Relaxed structures: Ni7Zn

One point defect at a time was put into Ni7Zn: Ni vacancy (next to 10 Ni and 2 Zn); Zn-on-Ni antisite (next to 10 Ni and 2 Zn); O interstitial. The perfect cell has 32 atoms. Its lattice was held, and the atoms relaxed.

A neutral Ni vacancy (next to 10 Ni and 2 Zn) in Ni7Zn (Fm-3m), 32-atom cell, spin-polarized, relaxed in PBEsol:
{"group": "Cmmm", "cell": {"a": 9.864, "b": 9.864, "c": 6.975}, "sites": [["Ni", "2b", 0, 0.5, 0], ["Ni", "2c", 0, 0.5, 0.5], ["Ni", "2d", 0, 0, 0.5], ["Ni", "4e", 0.25, 0.25, 0], ["Ni", "4f", 0.25, 0.25, 0.5], ["Ni", "4h", 0.2495, 0, 0.5], ["Ni", "4i", 0, 0.248, 0], ["Ni", "16r", 0.1235, 0.1247, 0.2499], ["Ni", "16r", 0.1256, 0.3753, 0.2482], ["Zn", "4g", 0.2419, 0, 0], ["Zn", "4j", 0, 0.2513, 0.5]]}

A neutral Ni vacancy (next to 10 Ni and 2 Zn) in Ni7Zn (Fm-3m), 32-atom cell, spin-polarized, relaxed in r2SCAN (doubtful):
{"group": "Cmmm", "cell": {"a": 9.907, "b": 9.907, "c": 7.005}, "sites": [["Ni", "2b", 0, 0.5, 0], ["Ni", "2c", 0, 0.5, 0.5], ["Ni", "2d", 0, 0, 0.5], ["Ni", "4e", 0.25, 0.25, 0], ["Ni", "4f", 0.25, 0.25, 0.5], ["Ni", "4h", 0.2492, 0, 0.5], ["Ni", "4i", 0, 0.2488, 0], ["Ni", "16r", 0.1235, 0.125, 0.2501], ["Ni", "16r", 0.1256, 0.3754, 0.2482], ["Zn", "4g", 0.2419, 0, 0], ["Zn", "4j", 0, 0.2514, 0.5]]}

A neutral Zn-on-Ni antisite (next to 10 Ni and 2 Zn) in Ni7Zn (Fm-3m), 32-atom cell, spin-polarized, relaxed in PBEsol:
{"group": "Cmmm", "cell": {"a": 9.864, "b": 9.864, "c": 6.975}, "sites": [["Ni", "2b", 0, 0.5, 0], ["Ni", "2c", 0, 0.5, 0.5], ["Ni", "2d", 0, 0, 0.5], ["Ni", "4e", 0.25, 0.25, 0], ["Ni", "4f", 0.25, 0.25, 0.5], ["Ni", "4h", 0.2496, 0.5, 0.5], ["Ni", "4i", 0, 0.2525, 0], ["Ni", "16r", 0.1246, 0.3749, 0.2508], ["Ni", "16r", 0.1264, 0.1255, 0.2515], ["Zn", "2a", 0, 0, 0], ["Zn", "4g", 0.2462, 0.5, 0], ["Zn", "4j", 0, 0.2498, 0.5]]}

A neutral Zn-on-Ni antisite (next to 10 Ni and 2 Zn) in Ni7Zn (Fm-3m), 32-atom cell, spin-polarized, relaxed in r2SCAN (doubtful):
{"group": "Cmmm", "cell": {"a": 9.907, "b": 9.907, "c": 7.005}, "sites": [["Ni", "2b", 0, 0.5, 0], ["Ni", "2c", 0, 0.5, 0.5], ["Ni", "2d", 0, 0, 0.5], ["Ni", "4e", 0.25, 0.25, 0], ["Ni", "4f", 0.25, 0.25, 0.5], ["Ni", "4h", 0.2496, 0.5, 0.5], ["Ni", "4i", 0, 0.2538, 0], ["Ni", "16r", 0.1245, 0.3748, 0.2509], ["Ni", "16r", 0.1263, 0.1257, 0.2518], ["Zn", "2a", 0, 0, 0], ["Zn", "4g", 0.2464, 0.5, 0], ["Zn", "4j", 0, 0.2498, 0.5]]}

A neutral O interstitial in Ni7Zn (Fm-3m), 32-atom cell, spin-polarized, relaxed in PBEsol:
{"group": "P-43m", "cell": {"a": 6.975}, "sites": [["Ni", "4e", 0.2456, 0.2456, 0.2456], ["Ni", "6f", 0, 0, 0.2489], ["Ni", "6g", 0.2331, 0.5, 0.5], ["Ni", "12h", 0, 0.2463, 0.5], ["O", "1b", 0.5, 0.5, 0.5], ["Zn", "4e", 0.2477, 0.2477, 0.7523]]}

A neutral O interstitial in Ni7Zn (Fm-3m), 32-atom cell, spin-polarized, relaxed in r2SCAN (doubtful):
{"group": "P-43m", "cell": {"a": 7.005}, "sites": [["Ni", "4e", 0.2452, 0.2452, 0.2452], ["Ni", "6f", 0, 0, 0.2493], ["Ni", "6g", 0.2326, 0.5, 0.5], ["Ni", "12h", 0, 0.2466, 0.5], ["O", "1b", 0.5, 0.5, 0.5], ["Zn", "4e", 0.2477, 0.2477, 0.7523]]}
